Relaxed structures: TiCoSi

Films of TiCoSi were cut with (001) or (100) faces. Each has the bulk's composition, and bare surfaces. Indices refer to the conventional cell of the ordered crystal (Pnma). The in-plane lattice was held at the bulk's, and all atoms relaxed.

The (001) surface of TiCoSi (Pnma), 10.4 Å film, relaxed in PBE (VASP):
18
Lattice="6.1179 0 0 0 3.7085 0 0 0 22.5349" pbc="T T F"
Ti 2.969 2.781 6.773
Si 4.824 0.927 7.006
Co 0.986 0.927 7.497
Co 5.183 2.781 8.215
Si 1.326 2.781 8.708
Ti 3.124 0.927 9.06
Ti 0.079 0.927 10.041
Si 4.416 2.781 10.432
Co 2.152 2.781 10.861
Co 3.966 0.927 11.674
Si 1.702 0.927 12.103
Ti 6.039 2.781 12.494
Ti 2.994 2.781 13.475
Si 4.792 0.927 13.827
Co 0.935 0.927 14.32
Co 5.132 2.781 15.038
Si 1.293 2.781 15.529
Ti 3.149 0.927 15.762
